Relaxed structures: Mg2Cd2ZnS5

In Mg2Cd2ZnS5, one Zn atom in 5 was replaced by Cu or Ag. All runs used one cell of 50 atoms, in which the atoms and the lattice relaxed.

Cu substituting for Zn in Mg2Cd2ZnS5 (Cm), 1 in 5, spin-polarized, relaxed in HSE06:
50
Lattice="-4.9145 0 8.562 6.6898 -10.1092 -0.0381 6.6898 10.1092 -0.0381" pbc="T T T"
S 7.323 -4.036 1.201
S 7.347 0 1.167
S 7.323 4.036 1.201
S 0.636 -2.003 1.31
S 0.636 2.003 1.31
Mg 9.712 -4.014 1.687
Mg 9.727 0 1.68
Mg 9.712 4.014 1.687
Mg 3.026 -2.013 1.799
Mg 3.026 2.013 1.799
S 3.565 -4.077 3.002
S 10.283 -2.004 2.979
S 10.283 2.004 2.979
S 3.565 4.077 3.002
S 3.628 0 3.093
Cd 6.077 -4.047 3.407
Cd 6.148 0 3.39
Cd 6.077 4.047 3.407
Cd -0.587 -1.995 3.533
Cd -0.587 1.995 3.533
S 0.082 -4.062 4.835
S 6.796 -2.027 4.759
S 6.796 2.027 4.759
S 0.082 4.062 4.835
S 0.121 0 4.943
Zn 2.443 -8.095 5.078
Zn 2.424 -4.095 5.065
Cu 2.448 0 5.094
Zn 2.424 4.095 5.065
Zn 2.443 8.095 5.078
S 2.987 -2.041 6.126
S 2.987 2.041 6.126
S 3.024 -6.086 6.227
S 9.7 0 6.191
S 3.024 6.086 6.227
Mg 5.406 -6.059 6.831
Mg 5.381 -2.013 6.754
Mg 5.381 2.013 6.754
Mg 5.406 6.059 6.831
Mg -1.313 0 6.912
S 5.918 -4.012 8.073
S 5.907 0 8.05
S 5.918 4.012 8.073
S -0.783 -2.031 8.168
S -0.783 2.031 8.168
Cd 1.754 -6.095 8.436
Cd 1.752 -2.025 8.36
Cd 8.426 0 8.394
Cd 1.752 2.025 8.36
Cd 1.754 6.095 8.436

Cu substituting for Zn in Mg2Cd2ZnS5 (Cm), 1 in 5, spin-polarized, relaxed in PBEsol:
50
Lattice="-4.8751 0 8.4992 6.6333 -10.0268 -0.0394 6.6333 10.0268 -0.0394" pbc="T T T"
S 7.281 0 1.142
S 7.251 -4.006 1.181
S 7.251 4.006 1.181
S 0.621 -1.985 1.295
S 0.621 1.985 1.295
Mg 3 -6.047 1.723
Mg 9.653 0 1.676
Mg 3 6.047 1.723
Mg 3.004 -1.992 1.808
Mg 3.004 1.992 1.808
S 3.572 -8.039 3.023
S 3.539 -4.045 3.011
S 3.539 4.045 3.011
S 3.572 8.039 3.023
S 3.592 0 3.111
Cd 6.087 0 3.34
Cd 6.03 -4.015 3.374
Cd 6.03 4.015 3.374
Cd -0.572 -1.973 3.508
Cd -0.572 1.973 3.508
S 6.75 -2.006 4.698
S 6.75 2.006 4.698
S 0.096 -4.029 4.785
S 0.096 4.029 4.785
S 0.149 0 4.891
Zn 2.417 -8.03 5.044
Zn 2.405 -4.056 5.045
Zn 2.405 4.056 5.045
Zn 2.417 8.03 5.044
Cu 2.427 0 5.074
S 2.935 -2.012 6.071
S 9.599 0 6.132
S 2.935 2.012 6.071
S 2.979 -6.04 6.173
S 2.979 6.04 6.173
Mg 5.327 -1.99 6.682
Mg 5.327 1.99 6.682
Mg 5.358 -6.011 6.77
Mg -1.301 0 6.844
Mg 5.358 6.011 6.77
S 5.867 -3.972 8.009
S 5.862 0 7.988
S 5.867 3.972 8.009
S -0.776 -2.013 8.115
S -0.776 2.013 8.115
Cd 1.732 -2.009 8.287
Cd 8.355 0 8.322
Cd 1.732 2.009 8.287
Cd 1.734 -6.05 8.367
Cd 1.734 6.05 8.367

Cu substituting for Zn in Mg2Cd2ZnS5 (Cm), 1 in 5, spin-polarized, relaxed in r2SCAN:
50
Lattice="-4.9094 0 8.5484 6.6781 -10.0817 -0.0408 6.6781 10.0817 -0.0408" pbc="T T T"
S 7.307 -4.026 1.192
S 7.335 0 1.154
S 7.307 4.026 1.192
S 0.632 -1.996 1.308
S 0.632 1.996 1.308
Mg 9.692 -4.002 1.686
Mg 9.711 0 1.677
Mg 9.692 4.002 1.686
Mg 3.019 -2.007 1.806
Mg 3.019 2.007 1.806
S 3.553 -4.068 3.009
S 10.263 -1.998 2.98
S 10.263 1.998 2.98
S 3.553 4.068 3.009
S 3.614 0 3.1
Cd 6.066 -4.037 3.398
Cd 6.132 0 3.371
Cd 6.066 4.037 3.398
Cd -0.583 -1.986 3.533
Cd -0.583 1.986 3.533
S 6.794 -2.019 4.748
S 6.794 2.019 4.748
S 0.093 -4.051 4.834
S 0.093 4.051 4.834
S 0.137 0 4.941
Zn 2.437 -8.074 5.066
Zn 2.421 -4.083 5.061
Cu 2.445 0 5.093
Zn 2.421 4.083 5.061
Zn 2.437 8.074 5.066
S 2.978 -2.033 6.102
S 2.978 2.033 6.102
S 3.014 -6.073 6.202
S 9.68 0 6.162
S 3.014 6.073 6.202
Mg 5.369 -2.005 6.732
Mg 5.369 2.005 6.732
Mg 5.392 -6.043 6.816
Mg 5.392 6.043 6.816
Mg -1.314 0 6.896
S 5.889 0 8.034
S 5.896 -3.998 8.057
S 5.896 3.998 8.057
S -0.792 -2.025 8.16
S -0.792 2.025 8.16
Cd 1.742 -2.019 8.328
Cd 1.742 2.019 8.328
Cd 1.744 -6.082 8.409
Cd 8.407 0 8.364
Cd 1.744 6.082 8.409

Ag substituting for Zn in Mg2Cd2ZnS5 (Cm), 1 in 5, spin-polarized, relaxed in HSE06:
50
Lattice="-4.9408 0 8.5641 6.7131 -10.167 -0.0453 6.7131 10.167 -0.0453" pbc="T T T"
S 7.39 0 1.118
S 7.345 -4.074 1.206
S 7.345 4.074 1.206
S 0.632 -2.011 1.316
S 0.632 2.011 1.316
Mg 9.742 -4.035 1.668
Mg 9.766 0 1.651
Mg 9.742 4.035 1.668
Mg 3.031 -2.041 1.785
Mg 3.031 2.041 1.785
S 3.566 -4.11 2.993
S 10.297 -2.015 2.952
S 3.712 0 2.982
S 10.297 2.015 2.952
S 3.566 4.11 2.993
Cd 6.079 -4.07 3.404
Cd 6.209 0 3.353
Cd 6.079 4.07 3.404
Cd -0.616 -2.015 3.531
Cd -0.616 2.015 3.531
S 6.814 -2.036 4.733
S 6.814 2.036 4.733
S 0.074 -4.091 4.824
S 0.074 4.091 4.824
S -0.009 0 4.929
Zn 9.153 -2.008 5.019
Zn 9.153 2.008 5.019
Zn 2.418 -4.195 5.053
Zn 2.418 4.195 5.053
Ag 2.52 0 5.197
S 3.031 -6.165 6.224
S 3.03 -2.218 6.188
S 9.695 0 6.186
S 3.03 2.218 6.188
S 3.031 6.165 6.224
Mg 5.422 -6.095 6.814
Mg 5.429 -2.046 6.751
Mg 5.429 2.046 6.751
Mg 5.422 6.095 6.814
Mg -1.366 0 6.924
S 5.919 0 8.021
S 5.95 -4.05 8.066
S 5.95 4.05 8.066
S -0.798 -2.047 8.157
S -0.798 2.047 8.157
Cd 1.764 -6.135 8.439
Cd 1.73 -2.059 8.382
Cd 8.437 0 8.397
Cd 1.73 2.059 8.382
Cd 1.764 6.135 8.439

Ag substituting for Zn in Mg2Cd2ZnS5 (Cm), 1 in 5, spin-polarized, relaxed in PBEsol:
50
Lattice="-4.8967 0 8.5077 6.654 -10.0861 -0.0445 6.654 10.0861 -0.0445" pbc="T T T"
S 7.324 0 1.099
S 7.27 -4.045 1.195
S 7.27 4.045 1.195
S 0.618 -1.994 1.298
S 0.618 1.994 1.298
Mg 9.66 -4.004 1.67
Mg 9.691 0 1.655
Mg 9.66 4.004 1.67
Mg 3.01 -2.019 1.79
Mg 3.01 2.019 1.79
S 3.538 -4.077 3.005
S 10.213 -2.001 2.962
S 3.676 0 2.987
S 10.213 2.001 2.962
S 3.538 4.077 3.005
Cd 6.149 0 3.31
Cd 6.03 -4.035 3.379
Cd 6.03 4.035 3.379
Cd -0.602 -2.001 3.501
Cd -0.602 2.001 3.501
S 6.765 -2.014 4.683
S 6.765 2.014 4.683
S 0.089 -4.058 4.776
S 0.089 4.058 4.776
S 0.009 0 4.874
Zn 2.4 -4.16 5.037
Zn 9.067 -1.99 4.992
Zn 9.067 1.99 4.992
Zn 2.4 4.16 5.037
Ag 2.486 0 5.174
S 9.596 0 6.134
S 2.986 -6.121 6.177
S 2.982 -2.2 6.15
S 2.982 2.2 6.15
S 2.986 6.121 6.177
Mg 5.375 -2.024 6.693
Mg 5.375 2.024 6.693
Mg 5.375 -6.045 6.76
Mg 5.375 6.045 6.76
Mg -1.35 0 6.87
S 5.901 -4.015 8.015
S 5.874 0 7.973
S 5.901 4.015 8.015
S -0.786 -2.033 8.106
S -0.786 2.033 8.106
Cd 1.718 -2.044 8.322
Cd 8.366 0 8.334
Cd 1.718 2.044 8.322
Cd 1.748 -6.088 8.379
Cd 1.748 6.088 8.379

Ag substituting for Zn in Mg2Cd2ZnS5 (Cm), 1 in 5, spin-polarized, relaxed in r2SCAN:
50
Lattice="-4.9319 0 8.5544 6.6992 -10.143 -0.0463 6.6992 10.143 -0.0463" pbc="T T T"
S 7.376 0 1.108
S 7.328 -4.065 1.203
S 7.328 4.065 1.203
S 0.628 -2.006 1.311
S 0.628 2.006 1.311
Mg 9.721 -4.025 1.672
Mg 9.748 0 1.652
Mg 9.721 4.025 1.672
Mg 3.023 -2.034 1.79
Mg 3.023 2.034 1.79
S 3.552 -4.101 3
S 10.273 -2.01 2.956
S 3.7 0 2.978
S 10.273 2.01 2.956
S 3.552 4.101 3
Cd 6.192 0 3.338
Cd 6.065 -4.059 3.4
Cd 6.065 4.059 3.4
Cd -0.611 -2.011 3.529
Cd -0.611 2.011 3.529
S 6.809 -2.029 4.728
S 6.809 2.029 4.728
S 0.086 -4.083 4.822
S 0.086 4.083 4.822
S 0 0 4.925
Zn 9.132 -2 5.009
Zn 9.132 2 5.009
Zn 2.415 -4.19 5.05
Zn 2.415 4.19 5.05
Ag 2.528 0 5.215
S 3.022 -6.156 6.202
S 3.024 -2.23 6.181
S 9.672 0 6.162
S 3.024 2.23 6.181
S 3.022 6.156 6.202
Mg 5.418 -2.042 6.739
Mg 5.418 2.042 6.739
Mg 5.409 -6.08 6.802
Mg 5.409 6.08 6.802
Mg -1.365 0 6.914
S 5.899 0 8.01
S 5.931 -4.041 8.059
S -0.806 -2.044 8.149
S -0.806 2.044 8.149
S 5.931 4.041 8.059
Cd 1.759 -6.121 8.417
Cd 1.721 -2.055 8.361
Cd 8.416 0 8.373
Cd 1.721 2.055 8.361
Cd 1.759 6.121 8.417
